Relaxed structures: AlAs

In AlAs, one As atom in 24 was replaced by Si, P or Te. All runs used one cell of 48 atoms, in which the atoms and the lattice relaxed.

Si substituting for As in AlAs (P63mc), 1 in 24, relaxed in r2SCAN:
{"group": "R3", "cell": {"a": 13.878, "c": 19.784}, "sites": [["Al", "3a", 0, 0, 0.1643], ["Al", "3a", 0, 0, 0.4998], ["Al", "3a", 0, 0, 0.8334], ["Al", "9b", 0.0001, 0.1641, 0.9998], ["Al", "9b", 0.0001, 0.6674, 0.9999], ["Al", "9b", 0.0002, 0.1669, 0.3333], ["Al", "9b", 0.0006, 0.5001, 0.8331], ["Al", "9b", 0.1666, 0.0002, 0.6664], ["Al", "9b", 0.1666, 0.8332, 0.4997], ["Al", "9b", 0.1666, 0.3339, 0.8327], ["As", "3a", 0, 0, 0.3752], ["As", "3a", 0, 0, 0.7085], ["As", "9b", 0.0002, 0.1675, 0.8746], ["As", "9b", 0.0002, 0.6668, 0.875], ["As", "9b", 0.0002, 0.4997, 0.3747], ["As", "9b", 0.1663, 0.3336, 0.0417], ["As", "9b", 0.1663, 0.8329, 0.375], ["As", "9b", 0.1664, 0, 0.209], ["As", "9b", 0.1667, 0.4999, 0.2083], ["Si", "3a", 0, 0, 0.0417]]}

P substituting for As in AlAs (P63mc), 1 in 24, relaxed in r2SCAN:
{"group": "R3", "cell": {"a": 13.854, "c": 19.735}, "sites": [["Al", "3a", 0, 0, 0.3299], ["Al", "3a", 0, 0, 0.6664], ["Al", "3a", 0, 0, 0.9993], ["Al", "9b", 0, 0.5, 0.9995], ["Al", "9b", 0.0003, 0.6667, 0.4999], ["Al", "9b", 0.0004, 0.5003, 0.6668], ["Al", "9b", 0.0005, 0.1675, 0.833], ["Al", "9b", 0.1626, 0.0001, 0.1675], ["Al", "9b", 0.1668, 0.3337, 0.6666], ["Al", "9b", 0.1668, 0.4996, 0.1659], ["As", "3a", 0, 0, 0.5415], ["As", "3a", 0, 0, 0.8746], ["As", "9b", 0.0001, 0.1668, 0.7082], ["As", "9b", 0.0001, 0.4997, 0.2084], ["As", "9b", 0.0002, 0.6668, 0.3751], ["As", "9b", 0.0012, 0.5006, 0.8747], ["As", "9b", 0.166, 0, 0.0424], ["As", "9b", 0.166, 0.0001, 0.3742], ["As", "9b", 0.1673, 0.3346, 0.8752], ["P", "3a", 0, 0, 0.2082]]}

P substituting for As in AlAs (P63mc), 1 in 24, relaxed in PBEsol:
{"group": "R3", "cell": {"a": 13.846, "c": 19.708}, "sites": [["Al", "3a", 0, 0, 0.1631], ["Al", "3a", 0, 0, 0.4997], ["Al", "3a", 0, 0, 0.8326], ["Al", "9b", 0.0003, 0.6667, 0.3333], ["Al", "9b", 0.0004, 0.5003, 0.5002], ["Al", "9b", 0.0006, 0.1676, 0.6664], ["Al", "9b", 0.1624, 0.0001, 0.0009], ["Al", "9b", 0.1666, 0.3333, 0.1662], ["Al", "9b", 0.1668, 0.3337, 0.5], ["Al", "9b", 0.1668, 0.4996, 0.9992], ["As", "3a", 0, 0, 0.3748], ["As", "3a", 0, 0, 0.7078], ["As", "9b", 0.0001, 0.1668, 0.5415], ["As", "9b", 0.0001, 0.4996, 0.0417], ["As", "9b", 0.0003, 0.6668, 0.2084], ["As", "9b", 0.0012, 0.5006, 0.7079], ["As", "9b", 0.1659, 0, 0.2074], ["As", "9b", 0.166, 0, 0.8757], ["As", "9b", 0.1673, 0.3347, 0.7086], ["P", "3a", 0, 0, 0.0415]]}

Te substituting for As in AlAs (P63mc), 1 in 24, relaxed in r2SCAN:
{"group": "R3", "cell": {"a": 13.982, "c": 19.693}, "sites": [["Al", "3a", 0, 0, 0.1785], ["Al", "3a", 0, 0, 0.5], ["Al", "3a", 0, 0, 0.8342], ["Al", "9b", 0, 0.1819, 0.9966], ["Al", "9b", 0.0003, 0.6663, 0.9991], ["Al", "9b", 0.0013, 0.167, 0.3342], ["Al", "9b", 0.0013, 0.5009, 0.1662], ["Al", "9b", 0.166, 0.0012, 0.6667], ["Al", "9b", 0.1662, 0.8326, 0.8331], ["Al", "9b", 0.1669, 0.8325, 0.1674], ["As", "3a", 0, 0, 0.3745], ["As", "3a", 0, 0, 0.7088], ["As", "9b", 0.0001, 0.1663, 0.5414], ["As", "9b", 0.0002, 0.1691, 0.2088], ["As", "9b", 0.0002, 0.6667, 0.5408], ["As", "9b", 0.003, 0.5025, 0.3745], ["As", "9b", 0.1657, 0.4988, 0.5397], ["As", "9b", 0.1664, 0.8328, 0.3744], ["As", "9b", 0.1671, 0.831, 0.0419], ["Te", "3a", 0, 0, 0.0414]]}

Te substituting for As in AlAs (P63mc), 1 in 24, relaxed in PBEsol:
{"group": "R3", "cell": {"a": 13.976, "c": 19.65}, "sites": [["Al", "3a", 0, 0, 0.1788], ["Al", "3a", 0, 0, 0.4999], ["Al", "3a", 0, 0, 0.8344], ["Al", "9b", 0, 0.1819, 0.9968], ["Al", "9b", 0.0003, 0.6662, 0.9992], ["Al", "9b", 0.0011, 0.1671, 0.3343], ["Al", "9b", 0.0013, 0.5008, 0.1663], ["Al", "9b", 0.166, 0.0011, 0.6668], ["Al", "9b", 0.1661, 0.8326, 0.8332], ["Al", "9b", 0.1669, 0.8324, 0.1675], ["As", "3a", 0, 0, 0.3742], ["As", "3a", 0, 0, 0.7088], ["As", "9b", 0.0001, 0.1693, 0.2087], ["As", "9b", 0.0002, 0.1662, 0.5413], ["As", "9b", 0.0003, 0.6668, 0.5406], ["As", "9b", 0.0031, 0.5028, 0.3745], ["As", "9b", 0.1658, 0.4989, 0.5396], ["As", "9b", 0.1665, 0.8329, 0.3743], ["As", "9b", 0.1669, 0.8308, 0.0419], ["Te", "3a", 0, 0, 0.0415]]}
